Relaxed structures: ZrHfO4

Hydrostatic pressure was applied to ZrHfO4. The atoms and the lattice relaxed at each pressure.

ZrHfO4 (P4/mmm), at 5 GPa, relaxed in PBEsol:
{"group": "P4/mmm", "cell": {"a": 3.552, "c": 5.023}, "sites": [["Hf", "1a", 0, 0, 0], ["O", "4i", 0, 0.5, 0.2489], ["Zr", "1d", 0.5, 0.5, 0.5]]}

ZrHfO4 (P4/mmm), at 10 GPa, relaxed in PBEsol:
{"group": "P4/mmm", "cell": {"a": 3.531, "c": 4.994}, "sites": [["Hf", "1a", 0, 0, 0], ["O", "4i", 0, 0.5, 0.2489], ["Zr", "1d", 0.5, 0.5, 0.5]]}

ZrHfO4 (P4/mmm), at 15 GPa, relaxed in PBEsol:
{"group": "P4/mmm", "cell": {"a": 3.512, "c": 4.967}, "sites": [["Hf", "1a", 0, 0, 0], ["O", "4i", 0, 0.5, 0.2489], ["Zr", "1d", 0.5, 0.5, 0.5]]}
